Crystal record: LaAuAl3Ga3 (P4mm)

This crystal was modelled from LaAuGa6 (P4/mmm) by replacing 50% of the Ga by Al in an ordered pattern.

Structure relaxed by r2SCAN in the program VASP. Relaxed separately: PBEsol (GPAW) and the machine-learned potential PET-OMAD-S.

Computing times, on virtual CPUs of a shared Intel Xeon server
Method | k-points | One run
r2SCAN (VASP) | 9×9×5 | not given
r2SCAN (GPAW) | 9×9×5 | 2.5 min on 6 CPUs
PBEsol (GPAW) | 9×9×5 | 2.3 min on 2 CPUs
LAK (VASP) | 9×9×5 | not given
r2SCAN-L (VASP) | 9×9×5 | not given
HSE06 (VASP) | 8×8×4 | not given
PET-OMAD-S | n/a | under 1 s on 1 CPU
One run is the wall time to compute the 8-atom cell from scratch, at fixed geometry with those k-points, plus any analysis of its bands, orbitals and charges, which differs between methods. HSE06 (VASP) takes its exact exchange from every second k-point along each axis.

The density of states is a broadened average over interpolated bands, and can be 20% or more from the value at the Fermi level itself.

Tetragonal, P4mm (No. 99), with a = 4.465 Å, c = 7.910 Å
Al 1b (1/2, 1/2, 0.158), 2c (0, 1/2, 0.671)
Ga 1b (1/2, 1/2, 0.847), 2c (0, 1/2, 0.321)
La 1a (0, 0, 0.002)
Au 1a (0, 0, 0.510)

Method | Formation energy (eV/atom) | Volume per atom (Å³) | Bulk modulus (GPa) | Density of states within 0.4 eV of E_F (states/eV per atom)
r2SCAN | −0.484 | 19.71 | n/a | 0.24
PBEsol | −0.439 | 19.62 | n/a | 0.27
PET-OMAD-S | −0.371 | 19.38 | 75 | n/a

It has no band gap in r2SCAN. It has none in HSE06 either.

At 0 K, PET-OMAD-S finds a vibration that is very soft or unstable. Its r2SCAN energy of mixing from LaAuGa6 and LaAuAl6 in the P4/mmm structure is −31 meV/atom.